Relaxed structures: SnCd2Se3

Biaxial strain was applied to SnCd2Se3 in the (100) plane. Positive strain is tensile. Indices refer to the conventional cell of the ordered crystal (I4/mmm). On the cubic axes of the simpler crystal in which Cd and Sn aren't told apart, (100) is of the type {110}. The atoms and the rest of the lattice relaxed, so that the only stress is the imposed one.

SnCd2Se3 (I4/mmm), -2.4% biaxial strain in the (100) plane, relaxed in PBE (VASP):
{"group": "Immm", "cell": {"a": 4.049, "b": 4.249, "c": 17.025}, "sites": [["Cd", "4i", 0, 0, 0.1675], ["Se", "2a", 0, 0, 0], ["Se", "4i", 0, 0, 0.3299], ["Sn", "2c", 0, 0, 0.5]]}

SnCd2Se3 (I4/mmm), -1.2% biaxial strain in the (100) plane, relaxed in PBE (VASP):
{"group": "Immm", "cell": {"a": 4.099, "b": 4.197, "c": 17.234}, "sites": [["Cd", "4i", 0, 0, 0.1678], ["Se", "2a", 0, 0, 0], ["Se", "4i", 0, 0, 0.3301], ["Sn", "2c", 0, 0, 0.5]]}

SnCd2Se3 (I4/mmm), +1.2% biaxial strain in the (100) plane, relaxed in PBE (VASP):
{"group": "Immm", "cell": {"a": 4.105, "b": 4.198, "c": 17.653}, "sites": [["Cd", "4i", 0, 0, 0.1686], ["Se", "2a", 0, 0, 0], ["Se", "4i", 0, 0, 0.3304], ["Sn", "2c", 0, 0, 0.5]]}

SnCd2Se3 (I4/mmm), +2.4% biaxial strain in the (100) plane, relaxed in PBE (VASP):
{"group": "Immm", "cell": {"a": 4.062, "b": 4.248, "c": 17.862}, "sites": [["Cd", "4i", 0, 0, 0.1691], ["Se", "2a", 0, 0, 0], ["Se", "4i", 0, 0, 0.3307], ["Sn", "2c", 0, 0, 0.5]]}

SnCd2Se3 (I4/mmm), +2.4% biaxial strain in the (100) plane, other dimensions held, relaxed in PBE (VASP):
{"group": "Immm", "cell": {"a": 4.149, "b": 4.248, "c": 17.862}, "sites": [["Cd", "4i", 0, 0, 0.1691], ["Se", "2a", 0, 0, 0], ["Se", "4i", 0, 0, 0.3303], ["Sn", "2c", 0, 0, 0.5]]}
